Orthorhombic NiPtAgCuGa4 from first principles

This crystal was built from Pt2AgCuAl4 (Pmm2; itself made from CuAl3 by substitution) by replacing 50% of the Pt by Ni in an ordered pattern, then replacing Al by Ga.

Method
The geometry is from r2SCAN (VASP, 500 eV cutoff) under symmetry constraints. Values from PBEsol (VASP) and the machine-learned potential SevenNet-l3i5 follow a separate relaxation.

Computing times, on virtual CPUs of a shared Intel Xeon server
Method | k-points | One run
r2SCAN (VASP) | 9×9×5 | 3.7 min on 8 CPUs
PBEsol (VASP) | 9×9×5 | 89 s on 4 CPUs
SevenNet-l3i5 | n/a | 7.1 s on 1 CPU
One run is the wall time to compute the 8-atom cell from scratch, at fixed geometry with those k-points, plus any analysis of its bands, orbitals and charges, which differs between methods.

A machine-learned potential finds that this structure, once disturbed, distorts and gains at least 13 meV per atom. The properties listed below are for a state with no moment on Ni. The density of states is a broadened average over interpolated bands, and can be 20% or more from the value at the Fermi level itself.

Structure
data_NiPtAgCuGa4
_symmetry_space_group_name_H-M 'Pmm2'
_symmetry_Int_Tables_number 25
_cell_length_a 3.804
_cell_length_b 3.887
_cell_length_c 7.93
_cell_angle_alpha 90
_cell_angle_beta 90
_cell_angle_gamma 90
loop_
_atom_site_label
_atom_site_fract_x
_atom_site_fract_y
_atom_site_fract_z
Ga1 0 0.5 0.7188
Ga2 0.5 0.5 0.9542
Ga3 0.5 0 0.2825
Ga4 0 0.5 0.2599
Cu1 0 0 0.5292
Ag1 0 0 0.0131
Ni1 0.5 0 0.7524
Pt1 0.5 0.5 0.4898

Properties
Property | Method and value
Formation energy (eV/atom) | r2SCAN gives −0.150, PBEsol gives −0.192, SevenNet-l3i5 gives −0.183
Volume per atom (Å³) | r2SCAN gives 14.66, PBEsol gives 14.39, SevenNet-l3i5 gives 15.54
Density of states at E_F (states/eV per atom) | r2SCAN gives 0.34, PBEsol gives 0.35

It has no band gap in r2SCAN.

Stability
At 0 K, SevenNet-l3i5 finds a vibration that is very soft or unstable.